Relaxed structures: Ni5Sn7

In Ni5Sn7, one Sn atom in 21 (site 3 of 3) was replaced by In or Bi. All runs used one cell of 36 atoms, in which the atoms and the lattice relaxed.

Ni5Sn7 (I4mm), relaxed in r2SCAN:
{"group": "I4mm", "cell": {"a": 8.325, "c": 6.289}, "sites": [["Ni", "2a", 0, 0, 0.9907], ["Ni", "8d", 0, 0.2368, 0.3152], ["Sn", "2a", 0, 0, 0.5932], ["Sn", "4b", 0, 0.5, 0.084], ["Sn", "8c", 0.2152, 0.2152, 0.9895]]}

Ni5Sn7 (I4mm), relaxed in PBEsol:
{"group": "I4mm", "cell": {"a": 8.279, "c": 6.257}, "sites": [["Ni", "2a", 0, 0, 0.9987], ["Ni", "8d", 0, 0.2331, 0.3136], ["Sn", "2a", 0, 0, 0.5984], ["Sn", "4b", 0, 0.5, 0.0914], ["Sn", "8c", 0.2152, 0.2152, 0.984]]}

Ni5Sn7 (I4mm), relaxed in HSE06:
{"group": "I4mm", "cell": {"a": 8.296, "c": 6.282}, "sites": [["Ni", "2a", 0, 0, 0.9836], ["Ni", "8d", 0, 0.239, 0.3171], ["Sn", "2a", 0, 0, 0.5898], ["Sn", "4b", 0, 0.5, 0.0897], ["Sn", "8c", 0.2141, 0.2141, 0.9872]]}

In substituting for Sn (site 3 of 3) in Ni5Sn7 (I4mm), 1 in 21, relaxed in r2SCAN:
36
Lattice="-8.3186 -0.0089 -0.0135 -0.0089 -8.3186 -0.0135 4.1789 4.1789 9.4338" pbc="T T T"
Sn -1.808 -1.808 0.046
Ni -0.028 -0.028 0.02
In -6.537 -6.537 0.065
Sn -1.774 -6.528 0.057
Sn -6.528 -1.774 0.057
Ni -4.121 -6.119 1.162
Ni -2.183 -4.157 1.154
Ni -6.119 -4.121 1.162
Ni -4.157 -2.183 1.154
Sn 0.006 0.006 2.527
Sn 0.002 -4.142 2.607
Sn -4.142 0.002 2.607
Sn -5.95 -5.95 3.151
Sn -2.364 -5.943 3.2
Ni -4.155 -4.155 3.186
Sn -5.943 -2.364 3.2
Sn -2.365 -2.365 3.205
Ni 0.002 -6.343 4.28
Ni 0.003 -1.959 4.301
Ni -6.343 0.002 4.28
Ni -1.959 0.003 4.301
Sn -4.159 -4.159 5.683
Sn 0.001 -4.156 5.749
Sn -4.156 0.001 5.749
Sn 1.791 -1.78 6.349
Ni 0.001 0.001 6.347
Sn -1.78 1.791 6.349
Sn 1.793 1.793 6.34
Sn -1.793 -1.793 6.352
Ni -2.189 -4.17 7.427
Ni 2.185 -4.155 7.433
Ni -4.17 -2.189 7.427
Ni -4.155 2.185 7.433
Sn 0.006 0.006 8.848
Sn 0.001 -4.109 8.895
Sn -4.109 0.001 8.895

In substituting for Sn (site 3 of 3) in Ni5Sn7 (I4mm), 1 in 21, relaxed in PBEsol:
36
Lattice="-8.2729 -0.009 -0.0134 -0.009 -8.2729 -0.0134 4.1559 4.1559 9.3901" pbc="T T T"
In -6.502 -6.502 0.098
Sn -1.765 -6.489 0.089
Sn -6.489 -1.765 0.089
Sn -1.795 -1.795 0.078
Ni -4.105 -6.055 1.164
Ni -6.055 -4.105 1.164
Ni -2.201 -4.132 1.157
Ni -4.132 -2.201 1.157
Sn 0.002 -4.12 2.55
Sn -4.12 0.002 2.55
Sn 0.004 0.004 2.489
Ni -4.132 -4.132 3.125
Sn -5.918 -5.918 3.171
Sn -2.352 -5.91 3.216
Sn -5.91 -2.352 3.216
Sn -2.352 -2.352 3.224
Ni 0.002 -6.339 4.271
Ni 0.002 -1.92 4.291
Ni -6.339 0.002 4.271
Ni -1.92 0.002 4.291
Sn -4.136 -4.136 5.625
Sn -0.002 -4.133 5.678
Sn -4.133 -0.002 5.678
Ni 0.002 0.002 6.269
Sn 1.784 1.784 6.344
Sn -1.781 -1.781 6.359
Sn 1.781 -1.772 6.352
Sn -1.772 1.781 6.352
Ni -2.207 -4.146 7.403
Ni 2.201 -4.133 7.407
Ni -4.146 -2.207 7.403
Ni -4.133 2.201 7.407
Sn 0.001 -4.082 8.809
Sn -4.082 0.001 8.809
Sn 0.005 0.005 8.774
Ni 4.132 4.132 9.369

In substituting for Sn (site 3 of 3) in Ni5Sn7 (I4mm), 1 in 21, relaxed in HSE06:
36
Lattice="-8.2968 -0.007 -0.0125 -0.007 -8.2968 -0.0125 4.1659 4.1659 9.4149" pbc="T T T"
In -6.525 -6.525 0.078
Sn -1.757 -6.518 0.071
Sn -6.518 -1.757 0.071
Sn -1.798 -1.798 0.056
Ni -0.031 -0.031 0.056
Ni -2.163 -4.146 1.145
Ni -4.146 -2.163 1.145
Ni -4.102 -6.118 1.155
Ni -6.118 -4.102 1.155
Sn 0.003 0.003 2.538
Sn 0.003 -4.132 2.574
Sn -4.132 0.003 2.574
Sn -5.925 -5.925 3.156
Sn -2.364 -5.92 3.206
Ni -4.142 -4.142 3.217
Sn -5.92 -2.364 3.206
Sn -2.365 -2.365 3.211
Ni 0.005 -6.311 4.26
Ni 0.003 -1.971 4.285
Ni -6.311 0.005 4.26
Ni -1.971 0.003 4.285
Sn -4.147 -4.147 5.691
Sn 0 -4.147 5.71
Sn -4.147 0 5.71
Sn 1.775 -1.768 6.35
Sn -1.768 1.775 6.35
Sn 1.779 1.779 6.336
Sn -1.781 -1.781 6.354
Ni 0 0 6.37
Ni -2.163 -4.164 7.399
Ni 2.164 -4.146 7.407
Ni -4.164 -2.163 7.399
Ni -4.146 2.164 7.407
Sn 0.003 -4.099 8.85
Sn -4.099 0.003 8.85
Sn 0.004 0.004 8.85

Bi substituting for Sn (site 3 of 3) in Ni5Sn7 (I4mm), 1 in 21, relaxed in r2SCAN:
36
Lattice="-8.3637 -0.0017 -0.016 -0.0017 -8.3637 -0.016 4.2007 4.2007 9.4619" pbc="T T T"
Sn -1.798 -6.58 0.036
Sn -6.58 -1.798 0.036
Bi -6.561 -6.561 0.072
Sn -1.824 -1.824 0.053
Ni -0.055 -0.055 0.054
Ni -4.071 -6.127 1.202
Ni -2.185 -4.178 1.168
Ni -6.127 -4.071 1.202
Ni -4.178 -2.185 1.168
Sn 0.021 -4.157 2.613
Sn -4.157 0.021 2.613
Sn -0.012 -0.012 2.57
Sn -5.954 -5.954 3.218
Sn -2.35 -5.96 3.217
Ni -4.162 -4.162 3.186
Sn -5.96 -2.35 3.217
Sn -2.368 -2.368 3.205
Ni 0.018 -6.379 4.285
Ni 0.007 -1.977 4.321
Ni -6.379 0.018 4.285
Ni -1.977 0.007 4.321
Sn -4.175 -4.175 5.692
Sn 0.008 -4.187 5.751
Sn -4.187 0.008 5.751
Sn -1.807 -1.807 6.35
Sn 1.783 -1.792 6.358
Ni -0.006 -0.006 6.365
Sn -1.792 1.783 6.358
Sn 1.797 1.797 6.361
Ni -2.171 -4.225 7.39
Ni 2.202 -4.183 7.437
Ni -4.225 -2.171 7.39
Ni -4.183 2.202 7.437
Sn 0.028 -4.199 8.899
Sn -4.199 0.028 8.899
Sn 0.033 0.033 8.881

Bi substituting for Sn (site 3 of 3) in Ni5Sn7 (I4mm), 1 in 21, relaxed in PBEsol:
36
Lattice="-8.3169 -0.0134 -0.0234 -0.0134 -8.3169 -0.0234 4.1916 4.1916 9.4167" pbc="T T T"
Sn -1.81 -6.552 0.063
Bi -6.532 -6.532 0.114
Sn -6.552 -1.81 0.063
Sn -1.811 -1.811 0.093
Ni -4.069 -6.048 1.206
Ni -2.203 -4.154 1.161
Ni -6.048 -4.069 1.206
Ni -4.154 -2.203 1.161
Sn 0.022 -4.13 2.54
Sn -4.13 0.022 2.54
Sn -0.006 -0.006 2.511
Ni -4.136 -4.136 3.118
Sn -5.92 -5.92 3.238
Sn -2.338 -5.926 3.221
Sn -2.354 -2.354 3.22
Sn -5.926 -2.338 3.221
Ni 0.013 -6.373 4.268
Ni 0.008 -1.926 4.302
Ni -6.373 0.013 4.268
Ni -1.926 0.008 4.302
Sn -4.153 -4.153 5.622
Sn -0.001 -4.158 5.665
Sn -4.158 -0.001 5.665
Ni 0.003 0.003 6.273
Sn -1.787 -1.787 6.354
Sn 1.778 -1.78 6.355
Sn -1.78 1.778 6.355
Sn 1.794 1.794 6.368
Ni -2.204 -4.184 7.366
Ni 2.219 -4.153 7.403
Ni -4.184 -2.204 7.366
Ni -4.153 2.219 7.403
Sn 0.019 -4.182 8.789
Sn -4.182 0.019 8.789
Sn 0.042 0.042 8.794
Ni 4.138 4.138 9.393

Bi substituting for Sn (site 3 of 3) in Ni5Sn7 (I4mm), 1 in 21, relaxed in HSE06:
36
Lattice="-8.3273 0.0044 -0.0068 0.0044 -8.3273 -0.0068 4.169 4.169 9.4593" pbc="T T T"
Sn -1.782 -6.558 0.059
Bi -6.533 -6.533 0.089
Sn -6.558 -1.782 0.059
Sn -1.8 -1.8 0.073
Ni -0.042 -0.042 0.114
Ni -4.066 -6.125 1.197
Ni -2.16 -4.162 1.16
Ni -6.125 -4.066 1.197
Ni -4.162 -2.16 1.16
Sn 0.017 -4.148 2.583
Sn -4.148 0.017 2.583
Sn -0.014 -0.014 2.598
Sn -2.356 -5.931 3.236
Ni -4.149 -4.149 3.246
Sn -5.931 -2.356 3.236
Sn -2.371 -2.371 3.225
Sn -5.925 -5.925 3.257
Ni 0.013 -6.339 4.287
Ni 0.008 -1.989 4.316
Ni -6.339 0.013 4.287
Ni -1.989 0.008 4.316
Sn -4.16 -4.16 5.723
Sn 0.008 -4.173 5.722
Sn -4.173 0.008 5.722
Sn -1.792 -1.792 6.368
Sn 1.763 -1.784 6.377
Ni -0.009 -0.009 6.421
Sn -1.784 1.763 6.377
Sn 1.778 1.778 6.381
Ni -2.145 -4.203 7.388
Ni 2.179 -4.165 7.438
Ni -4.203 -2.145 7.388
Ni -4.165 2.179 7.438
Sn 0.02 -4.195 8.867
Sn -4.195 0.02 8.867
Sn 0.023 0.023 8.905
